Relaxed structures: Ga3Al2As5

In Ga3Al2As5, every As atom was replaced by P or Sb. Each began in the structure of Ga3Al2As5, and the atoms and the lattice relaxed within its symmetry.

Ga3Al2P5 (R3m), held on the lattice of Ga3Al2As5, relaxed in PBE:
{"group": "R3m", "cell": {"a": 4.059, "c": 49.669}, "sites": [["Al", "3a", 0, 0, 0], ["Al", "3a", 0, 0, 0.2001], ["Ga", "3a", 0, 0, 0.4], ["Ga", "3a", 0, 0, 0.6], ["Ga", "3a", 0, 0, 0.8001], ["P", "3a", 0, 0, 0.1502], ["P", "3a", 0, 0, 0.3497], ["P", "3a", 0, 0, 0.5498], ["P", "3a", 0, 0, 0.75], ["P", "3a", 0, 0, 0.9502]]}
